Orthorhombic Mn5Co6Cd from first principles

Mn5Co6Cd was modelled from Mn5Co6Al (Cmmm) by replacing Al by Cd.

How was it computed?
PBEsol: plane-wave DFT (VASP), gave the structure
SevenNet-l3i5: machine-learned potential, relaxed for itself
r2SCAN: meta-GGA DFT (VASP), at the PBEsol geometry

Computing times, on virtual CPUs of a shared Intel Xeon server
Method | k-points | One run
PBEsol (VASP) | 9×9×6 | 5 min on 16 CPUs
r2SCAN (VASP) | 9×9×6 | 24 min on 16 CPUs
SevenNet-l3i5 | n/a | 1.2 s on 1 CPU
One run is the wall time to compute the 12-atom cell from scratch, at fixed geometry with those k-points, plus any analysis of its bands, orbitals and charges, which differs between methods.

The formation energy's elemental references include antiferromagnetic fcc Mn. The density of states is a broadened average over interpolated bands, and can be 20% or more from the value at the Fermi level itself. The spins were started parallel, and another order may lie lower.

Where are the atoms?
data_Mn5Co6Cd
_symmetry_space_group_name_H-M 'Cmmm'
_symmetry_Int_Tables_number 65
_cell_length_a 4
_cell_length_b 12.014
_cell_length_c 5.754
_cell_angle_alpha 90
_cell_angle_beta 90
_cell_angle_gamma 90
loop_
_atom_site_label
_atom_site_fract_x
_atom_site_fract_y
_atom_site_fract_z
Cd1 0 0 0.5
Mn1 0 0 0
Mn2 0 0.334 0
Mn3 0 0.3338 0.5
Co1 0 0.5 0.224
Co2 0 0.1731 0.2361

What is known of its stability?
At 0 K, SevenNet-l3i5 finds no imaginary vibration at the zone centre. In PBEsol it is unstable against its elements.

What does the calculation predict?
Property | Method and value
Formation energy (eV/atom) | PBEsol gives 0.101, SevenNet-l3i5 gives 0.129
Spin moment per atom (μB) | PBEsol gives 1.60, r2SCAN gives 1.80
Volume per atom (Å³) | PBEsol gives 11.52, SevenNet-l3i5 gives 12.52
Bulk modulus (GPa) | SevenNet-l3i5 gives 110
Density of states within 0.4 eV of E_F (states/eV per atom) | PBEsol gives 0.89, r2SCAN gives 0.87

It has no band gap in PBEsol, and the states at the Fermi level are mainly Mn d and Co d. In Quantum ESPRESSO, PBEsol gives a density of states within 0.4 eV of E_F of 0.98 states/eV per atom.